Crystal record: In2CuIrSn2 (R-3m)

The starting structure is that of PtIn2 (Fm-3m), with half of the In replaced by Sn and Pt replaced by equal parts of Ir and Cu in one ordered arrangement.

The geometry is from LDA (VASP, 500 eV cutoff) under symmetry constraints. Values from the machine-learned potential MACE-MPA-0 follow a separate relaxation.

Computing times, on virtual CPUs of a shared server
Method | k-points | One run
LDA (VASP) | 9×9×9 | 3.7 min on 2 CPUs
MACE-MPA-0 | n/a | under 1 s on 1 CPU
One run is the wall time to compute the 6-atom cell from scratch, at fixed geometry with those k-points, plus any analysis of its bands, orbitals and charges, which differs between methods.

The density of states is a broadened average over interpolated bands, and can be 20% or more from the value at the Fermi level itself.

Method | Formation energy (eV/atom) | Volume per atom (Å³) | Bulk modulus (GPa) | Density of states at E_F (states/eV per atom)
LDA | −0.130 | 20.81 | n/a | 0.46
MACE-MPA-0 | −0.101 | 22.26 | 66 | n/a

It has no band gap in LDA.

At 0 K, MACE-MPA-0 finds no imaginary vibration in a supercell of 48 atoms.

The crystal is trigonal (R-3m). Its primitive cell in extended XYZ format, in Å:
6
Lattice="4.4842 0 0 -2.2421 -3.8834 0 0 2.589 -7.1701" pbc="T T T"
Cu 0 0 0
In 2.242 -1.294 -4.428
In 0 0 -2.742
Sn 2.242 1.294 -6.251
Sn 0 -2.589 -0.919
Ir 2.242 1.294 -3.585